Relaxed structures: ScZrRuCo

In ScZrRuCo, a fraction x of the Ru atoms was replaced by Fe. Every composition used one cell of 8 atoms with 2 of these sites, and the atoms and the lattice relaxed.

ScZrRuCo (P4mm), relaxed in BEEF-vdW (VASP):
{"group": "P4mm", "cell": {"a": 3.225, "c": 6.348}, "sites": [["Co", "1a", 0, 0, 0.2519], ["Ru", "1a", 0, 0, 0.744], ["Sc", "1b", 0.5, 0.5, 0.9998], ["Zr", "1b", 0.5, 0.5, 0.4918]]}

ScZrRuCo (P4mm), relaxed in AM05 (VASP):
{"group": "P4mm", "cell": {"a": 3.176, "c": 6.249}, "sites": [["Co", "1b", 0.5, 0.5, 0.2532], ["Ru", "1b", 0.5, 0.5, 0.7432], ["Sc", "1a", 0, 0, 0.9997], ["Zr", "1a", 0, 0, 0.4912]]}

ScZrRuCo (P4mm), relaxed in r2SCAN+rVV10 (our DFT code):
{"group": "P4mm", "cell": {"a": 3.195, "c": 6.289}, "sites": [["Co", "1a", 0, 0, 0.2522], ["Ru", "1a", 0, 0, 0.7434], ["Sc", "1b", 0.5, 0.5, 0.9998], ["Zr", "1b", 0.5, 0.5, 0.4921]]}

ScZrRuCo (P4mm), relaxed in HISS (our DFT code):
{"group": "P4mm", "cell": {"a": 3.195, "c": 6.315}, "sites": [["Co", "1b", 0.5, 0.5, 0.2515], ["Ru", "1b", 0.5, 0.5, 0.7412], ["Sc", "1a", 0, 0, 0.9985], ["Zr", "1a", 0, 0, 0.4961]]}

Sc2Zr2FeRuCo2 (I4mm), relaxed in PBEsol (our DFT code):
{"group": "I4mm", "cell": {"a": 4.452, "c": 12.434}, "sites": [["Co", "2a", 0, 0, 0.1269], ["Co", "2a", 0, 0, 0.6257], ["Fe", "2a", 0, 0, 0.3692], ["Ru", "2a", 0, 0, 0.8726], ["Sc", "4b", 0, 0.5, 0.499], ["Zr", "4b", 0, 0.5, 0.2474]]}

Sc2Zr2FeRuCo2 (I4mm), relaxed in BEEF-vdW (VASP):
{"group": "I4mm", "cell": {"a": 4.519, "c": 12.631}, "sites": [["Co", "2a", 0, 0, 0.1266], ["Co", "2a", 0, 0, 0.625], ["Fe", "2a", 0, 0, 0.3699], ["Ru", "2a", 0, 0, 0.8726], ["Sc", "4b", 0, 0.5, 0.499], ["Zr", "4b", 0, 0.5, 0.2477]]}

Sc2Zr2FeRuCo2 (I4mm), relaxed in AM05 (VASP):
{"group": "I4mm", "cell": {"a": 4.45, "c": 12.436}, "sites": [["Co", "2a", 0, 0, 0.127], ["Co", "2a", 0, 0, 0.6261], ["Fe", "2a", 0, 0, 0.369], ["Ru", "2a", 0, 0, 0.8724], ["Sc", "4b", 0, 0.5, 0.499], ["Zr", "4b", 0, 0.5, 0.2475]]}

Sc2Zr2FeRuCo2 (I4mm), relaxed in r2SCAN+rVV10 (our DFT code):
{"group": "I4mm", "cell": {"a": 4.478, "c": 12.513}, "sites": [["Co", "2a", 0, 0, 0.1273], ["Co", "2a", 0, 0, 0.6249], ["Fe", "2a", 0, 0, 0.3697], ["Ru", "2a", 0, 0, 0.8721], ["Sc", "4b", 0, 0.5, 0.499], ["Zr", "4b", 0, 0.5, 0.2477]]}

Sc2Zr2FeRuCo2 (I4mm), relaxed in HSE06 (our DFT code):
{"group": "I4mm", "cell": {"a": 4.487, "c": 12.575}, "sites": [["Co", "2a", 0, 0, 0.1281], ["Co", "2a", 0, 0, 0.6246], ["Fe", "2a", 0, 0, 0.37], ["Ru", "2a", 0, 0, 0.8704], ["Sc", "4b", 0, 0.5, 0.4985], ["Zr", "4b", 0, 0.5, 0.2487]]}

Sc2Zr2FeRuCo2 (I4mm), relaxed in HISS (our DFT code):
{"group": "I4mm", "cell": {"a": 4.482, "c": 12.595}, "sites": [["Co", "2a", 0, 0, 0.1273], ["Co", "2a", 0, 0, 0.6244], ["Fe", "2a", 0, 0, 0.3707], ["Ru", "2a", 0, 0, 0.8702], ["Sc", "4b", 0, 0.5, 0.4983], ["Zr", "4b", 0, 0.5, 0.2491]]}

ScZrFeCo (P4mm), relaxed in r2SCAN (our DFT code):
{"group": "P4mm", "cell": {"a": 3.142, "c": 6.233}, "sites": [["Co", "1b", 0.5, 0.5, 0.2522], ["Fe", "1b", 0.5, 0.5, 0.7402], ["Sc", "1a", 0, 0, 0.9953], ["Zr", "1a", 0, 0, 0.4996]]}

ScZrFeCo (P4mm), relaxed in PBEsol (our DFT code):
{"group": "P4mm", "cell": {"a": 3.113, "c": 6.174}, "sites": [["Co", "1b", 0.5, 0.5, 0.2519], ["Fe", "1b", 0.5, 0.5, 0.7404], ["Sc", "1a", 0, 0, 0.9957], ["Zr", "1a", 0, 0, 0.4994]]}

ScZrFeCo (P4mm), relaxed in AM05 (VASP):
{"group": "P4mm", "cell": {"a": 3.112, "c": 6.174}, "sites": [["Co", "1a", 0, 0, 0.2525], ["Fe", "1a", 0, 0, 0.74], ["Sc", "1b", 0.5, 0.5, 0.9955], ["Zr", "1b", 0.5, 0.5, 0.4994]]}

ScZrFeCo (P4mm), relaxed in r2SCAN+rVV10 (our DFT code):
{"group": "P4mm", "cell": {"a": 3.133, "c": 6.213}, "sites": [["Co", "1a", 0, 0, 0.2518], ["Fe", "1a", 0, 0, 0.7406], ["Sc", "1b", 0.5, 0.5, 0.9954], ["Zr", "1b", 0.5, 0.5, 0.4996]]}

ScZrFeCo (P4mm), relaxed in HSE06 (our DFT code):
{"group": "P4mm", "cell": {"a": 3.14, "c": 6.248}, "sites": [["Co", "1b", 0.5, 0.5, 0.2524], ["Fe", "1b", 0.5, 0.5, 0.7398], ["Sc", "1a", 0, 0, 0.9941], ["Zr", "1a", 0, 0, 0.5011]]}
